Relaxed structures: TiPt4Ni3Si8

One point defect at a time was put into TiPt4Ni3Si8: Ti-on-Ni antisite (site 2 of 3); Ni-on-Pt antisite (site 2 of 4). The perfect cell has 32 atoms. Its lattice was held, and the atoms relaxed.

A neutral Ti-on-Ni antisite (site 2 of 3) in TiPt4Ni3Si8 (Pm), 32-atom cell, relaxed in r2SCAN:
32
Lattice="5.9774 3.4874 -0.0291 -5.9774 3.4874 0.0291 -0.0554 -3.4874 10.8094" pbc="T T T"
Pt -1.135 1.744 0.045
Ni 1.173 3.476 0.031
Ni -4.805 3.499 0.06
Si 2.358 1.744 1.012
Si 2.298 5.231 1.049
Si -0.392 0.008 1.724
Si -0.392 3.479 1.724
Ni -4.212 3.5 2.65
Ni 1.766 3.475 2.621
Pt -1.92 1.744 2.74
Pt 4.15 1.744 2.661
Si 0.541 5.231 3.518
Si 0.417 1.744 3.575
Si -2.58 3.506 4.399
Si 3.398 3.469 4.37
Pt 1.083 0.083 5.261
Pt 1.083 3.405 5.261
Ni -1.291 1.744 5.386
Ti 4.971 1.744 5.459
Si -3.524 1.744 6.235
Si 2.59 1.744 6.261
Si -0.403 0.126 7.167
Si -0.403 3.361 7.167
Pt -4.081 -0.054 8.14
Pt 1.897 0.054 8.111
Ti 4.186 1.744 8.146
Ti -1.972 1.744 8.206
Si 0.568 -1.744 9.14
Si 0.433 1.744 9.054
Si -2.699 -0.041 10.081
Si 3.278 0.041 10.052
Pt -1.231 1.744 10.807

A neutral Ti-on-Ni antisite (site 2 of 3) in TiPt4Ni3Si8 (Pm), 32-atom cell, relaxed in PBEsol:
32
Lattice="5.9183 3.4863 -0.0326 -5.9183 3.4863 0.0326 -0.0614 -3.4863 10.7732" pbc="T T T"
Ni -4.776 3.488 0.047
Ni 1.142 3.484 0.014
Pt -1.16 5.23 0.024
Pt -1.099 1.743 0.054
Si 2.308 1.743 0.996
Si 2.258 5.23 1.032
Si -0.397 0.005 1.723
Si -0.397 3.481 1.723
Ni -4.146 3.502 2.636
Ni 1.773 3.471 2.603
Pt -1.918 1.743 2.737
Pt 4.088 1.743 2.664
Si 0.423 1.743 3.543
Si 0.555 5.23 3.511
Si -2.534 3.511 4.395
Si 3.384 3.461 4.362
Pt 1.057 0.103 5.233
Pt 1.057 3.383 5.233
Ni -1.273 1.743 5.377
Ti 4.957 1.743 5.459
Si -3.515 1.743 6.23
Si 2.581 1.743 6.236
Si -0.444 0.153 7.134
Si -0.444 3.333 7.134
Pt -4.045 -0.078 8.096
Pt 1.873 0.078 8.063
Ti 4.151 1.743 8.119
Ti -1.999 1.743 8.215
Si 0.417 1.743 9.044
Si 0.592 -1.743 9.107
Si -2.665 -0.051 10.041
Si 3.254 0.051 10.008

A neutral Ni-on-Pt antisite (site 2 of 4) in TiPt4Ni3Si8 (Pm), 32-atom cell, relaxed in r2SCAN:
32
Lattice="5.9774 3.4874 -0.0291 -5.9774 3.4874 0.0291 -0.0554 -3.4874 10.8094" pbc="T T T"
Ni 1.167 3.487 0
Ni -4.814 3.487 0.064
Si 2.335 1.751 1.021
Si 2.335 5.223 1.021
Si -0.385 0 1.727
Si -0.387 3.487 1.725
Pt -1.886 1.741 2.733
Pt 4.091 1.747 2.704
Ni -4.213 3.487 2.705
Ni 1.764 3.487 2.664
Si 0.451 1.733 3.642
Si 0.451 5.242 3.642
Si -2.513 3.487 4.424
Si 3.459 3.487 4.407
Pt 1.12 0 5.337
Ni 4.751 1.751 5.344
Pt 1.121 3.487 5.288
Ni -1.226 1.736 5.373
Si 2.532 1.728 6.291
Si -3.445 1.76 6.32
Si -0.481 3.487 7.033
Si -0.361 0 7.178
Pt -4.117 0 8.141
Ni 1.905 0 8.077
Ti 4.109 1.732 8.161
Ti -1.868 1.756 8.191
Si 0.551 -1.648 9.031
Si 0.551 1.648 9.031
Si 3.223 0 9.958
Si -2.716 0 10.071
Pt -1.207 -1.754 10.807
Pt -1.207 1.754 10.807

A neutral Ni-on-Pt antisite (site 2 of 4) in TiPt4Ni3Si8 (Pm), 32-atom cell, relaxed in PBEsol:
32
Lattice="5.9183 3.4863 -0.0326 -5.9183 3.4863 0.0326 -0.0614 -3.4863 10.7732" pbc="T T T"
Pt -1.127 1.731 0.01
Ni -4.787 3.486 0.043
Ni 1.13 3.486 -0.005
Pt -1.127 5.242 0.01
Si 2.283 1.748 1.013
Si 2.283 5.224 1.013
Si -0.391 0 1.723
Si -0.4 3.486 1.726
Ni 1.764 3.486 2.647
Pt -1.882 1.739 2.733
Pt 4.036 1.748 2.7
Ni -4.151 3.486 2.688
Si 0.463 1.732 3.624
Si 0.463 5.24 3.624
Si -2.469 3.486 4.42
Si 3.44 3.486 4.402
Pt 1.094 0 5.305
Ni 4.724 1.755 5.338
Pt 1.098 3.486 5.263
Ni -1.194 1.732 5.37
Si 2.501 1.721 6.278
Si -3.417 1.765 6.31
Si -0.514 3.486 6.998
Si -0.396 0 7.137
Ni 1.895 0 8.021
Pt -4.076 0 8.098
Ti 4.057 1.731 8.154
Ti -1.861 1.756 8.187
Si 0.56 -1.644 9.004
Si 0.56 1.644 9.004
Si 3.186 0 9.92
Si -2.685 0 10.035
